Relaxed structures: CaTi2O4

In CaTi2O4, one Ca atom in 6 was replaced by Cr, Fe or Pt. All runs used one cell of 42 atoms, in which the atoms and the lattice relaxed.

Cr substituting for Ca in CaTi2O4 (Cmcm), 1 in 6, spin-polarized, relaxed in r2SCAN:
42
Lattice="4.5489 4.8583 -0.0247 -4.5489 4.8583 -0.0247 0 -0.0513 10.1171" pbc="T T T"
Ti 0.029 3.729 0.588
Ti 3.013 3.729 0.588
Ti -3.028 3.571 0.671
O -1.46 2.339 1.004
O 1.521 2.319 1.026
O -0.047 7.197 0.979
Ca -0.049 1.186 2.428
Ca -1.458 6.045 2.403
O -3.028 4.295 2.525
O 0.095 4.345 2.47
O 2.947 4.345 2.47
Cr 1.521 5.611 3.151
O -1.589 2.125 3.908
O 1.521 2.198 3.934
O 0.082 6.983 3.883
Ti -3.028 3.584 4.281
Ti 0.077 3.615 4.38
Ti 2.965 3.615 4.38
O -1.491 4.779 5.033
O -0.015 9.638 5.008
O 1.521 4.723 5.321
Ti -3.028 6.02 5.681
Ti 0.014 6.034 5.69
Ti 3.028 6.034 5.69
O -0.014 2.533 6.096
O -1.493 7.391 6.072
O 1.521 7.422 6.068
Ca -1.516 3.648 7.546
Ca 1.521 3.694 7.544
O -3.028 5.422 7.518
Ca 0.009 8.506 7.521
O -0.038 5.441 7.551
O 3.08 5.441 7.551
O 0.015 2.597 8.987
O 1.521 7.413 8.965
O -1.522 7.455 8.962
Ti -3.028 6.086 9.397
Ti -0.009 6.065 9.424
Ti 3.051 6.065 9.424
O 1.521 4.803 9.894
O -4.52 4.832 10.076
O -1.536 4.832 10.076

Cr substituting for Ca in CaTi2O4 (Cmcm), 1 in 6, spin-polarized, relaxed in PBEsol:
42
Lattice="4.4908 4.8384 -0.0376 -4.4908 4.8384 -0.0376 0 -0.0783 10.0601" pbc="T T T"
O 0.009 0.043 0.008
O -1.496 4.882 -0.029
Ti -2.989 3.606 0.645
Ti 0.039 3.692 0.577
Ti 2.965 3.692 0.577
O -0.043 7.186 0.949
O -1.445 2.348 0.987
O 1.502 2.298 1.024
Ca -0.075 1.168 2.398
Ca -1.412 6.006 2.36
O -2.989 4.272 2.472
O 0.122 4.315 2.476
O 2.881 4.315 2.476
Cr 1.502 5.508 3.293
O 0.086 6.96 3.826
O -1.573 2.122 3.863
O 1.502 2.17 3.89
Ti -2.989 3.563 4.249
Ti 0.076 3.586 4.337
Ti 2.927 3.586 4.337
O -0.008 9.587 4.935
O -1.479 4.749 4.973
O 1.502 4.632 5.291
Ti -2.989 5.977 5.616
Ti 0.019 5.985 5.611
Ti 2.984 5.985 5.611
O -0.014 2.5 6.05
O -1.473 7.338 6.012
O 1.502 7.375 6.009
Ca 0.003 8.46 7.444
Ca -1.49 3.622 7.482
Ca 1.502 3.657 7.495
O -2.989 5.384 7.464
O -0.028 5.408 7.491
O 3.031 5.408 7.491
O 0.019 2.557 8.912
O -1.507 7.395 8.875
O 1.502 7.388 8.891
Ti -2.989 6.007 9.333
Ti -0.001 6.024 9.339
Ti 3.004 6.024 9.339
O 1.502 4.782 9.872

Fe substituting for Ca in CaTi2O4 (Cmcm), 1 in 6, spin-polarized, relaxed in r2SCAN:
{"group": "Amm2", "cell": {"a": 9.964, "b": 9.233, "c": 9.693}, "sites": [["Ca", "2b", 0.5, 0, 0.217], ["Ca", "4d", 0, 0.1691, 0.956], ["Ca", "4e", 0.5, 0.1646, 0.7091], ["Fe", "2a", 0, 0, 0.4659], ["O", "2a", 0, 0, 0.7838], ["O", "2b", 0.5, 0, 0.8904], ["O", "4c", 0.1438, 0, 0.0705], ["O", "4c", 0.2644, 0, 0.3274], ["O", "4c", 0.3538, 0, 0.5951], ["O", "4d", 0, 0.1574, 0.284], ["O", "4e", 0.5, 0.1719, 0.3924], ["O", "8f", 0.1398, 0.1654, 0.5641], ["O", "8f", 0.2485, 0.1604, 0.8306], ["O", "8f", 0.3555, 0.1678, 0.1008], ["Ti", "4c", 0.175, 0, 0.6936], ["Ti", "4c", 0.3152, 0, 0.9643], ["Ti", "8f", 0.1858, 0.1656, 0.2149], ["Ti", "8f", 0.3129, 0.1698, 0.4541]]}

Fe substituting for Ca in CaTi2O4 (Cmcm), 1 in 6, spin-polarized, relaxed in PBEsol:
{"group": "Amm2", "cell": {"a": 10.005, "b": 8.979, "c": 9.695}, "sites": [["Ca", "2b", 0.5, 0, 0.2162], ["Ca", "4d", 0, 0.1727, 0.9531], ["Ca", "4e", 0.5, 0.1664, 0.7125], ["Fe", "2a", 0, 0, 0.4587], ["O", "2a", 0, 0, 0.7778], ["O", "2b", 0.5, 0, 0.8957], ["O", "4c", 0.142, 0, 0.0659], ["O", "4c", 0.2644, 0, 0.3268], ["O", "4c", 0.3566, 0, 0.6001], ["O", "4d", 0, 0.1559, 0.2792], ["O", "4e", 0.5, 0.1695, 0.3969], ["O", "8f", 0.1396, 0.163, 0.5641], ["O", "8f", 0.2485, 0.1654, 0.8318], ["O", "8f", 0.3564, 0.1673, 0.1004], ["Ti", "4c", 0.1787, 0, 0.7027], ["Ti", "4c", 0.3147, 0, 0.9587], ["Ti", "8f", 0.1837, 0.1638, 0.2108], ["Ti", "8f", 0.3149, 0.1673, 0.4577]]}

Pt substituting for Ca in CaTi2O4 (Cmcm), 1 in 6, relaxed in r2SCAN:
{"group": "Amm2", "cell": {"a": 10.173, "b": 9.151, "c": 9.732}, "sites": [["Ca", "2b", 0.5, 0, 0.2236], ["Ca", "4d", 0, 0.1786, 0.9686], ["Ca", "4e", 0.5, 0.166, 0.7154], ["O", "2a", 0, 0, 0.7769], ["O", "2b", 0.5, 0, 0.8987], ["O", "4c", 0.1487, 0, 0.0647], ["O", "4c", 0.2826, 0, 0.3291], ["O", "4c", 0.3566, 0, 0.6032], ["O", "4d", 0, 0.209, 0.2665], ["O", "4e", 0.5, 0.1738, 0.4018], ["O", "8f", 0.1535, 0.1687, 0.5723], ["O", "8f", 0.2559, 0.1633, 0.8337], ["O", "8f", 0.3582, 0.1649, 0.1042], ["Pt", "2a", 0, 0, 0.3229], ["Ti", "4c", 0.1766, 0, 0.7023], ["Ti", "4c", 0.3165, 0, 0.9622], ["Ti", "8f", 0.1911, 0.1656, 0.215], ["Ti", "8f", 0.3163, 0.1667, 0.4623]]}

Pt substituting for Ca in CaTi2O4 (Cmcm), 1 in 6, relaxed in PBEsol:
{"group": "Amm2", "cell": {"a": 10.148, "b": 9.043, "c": 9.713}, "sites": [["Ca", "2b", 0.5, 0, 0.2234], ["Ca", "4d", 0, 0.1804, 0.9674], ["Ca", "4e", 0.5, 0.1665, 0.7167], ["O", "2a", 0, 0, 0.7769], ["O", "2b", 0.5, 0, 0.8989], ["O", "4c", 0.148, 0, 0.0642], ["O", "4c", 0.2809, 0, 0.3296], ["O", "4c", 0.3581, 0, 0.6045], ["O", "4d", 0, 0.21, 0.2641], ["O", "4e", 0.5, 0.1728, 0.4031], ["O", "8f", 0.1535, 0.1684, 0.5724], ["O", "8f", 0.2541, 0.1652, 0.8349], ["O", "8f", 0.3592, 0.1652, 0.1041], ["Pt", "2a", 0, 0, 0.3199], ["Ti", "4c", 0.1773, 0, 0.7044], ["Ti", "4c", 0.3166, 0, 0.9613], ["Ti", "8f", 0.1909, 0.1652, 0.2131], ["Ti", "8f", 0.317, 0.1657, 0.463]]}
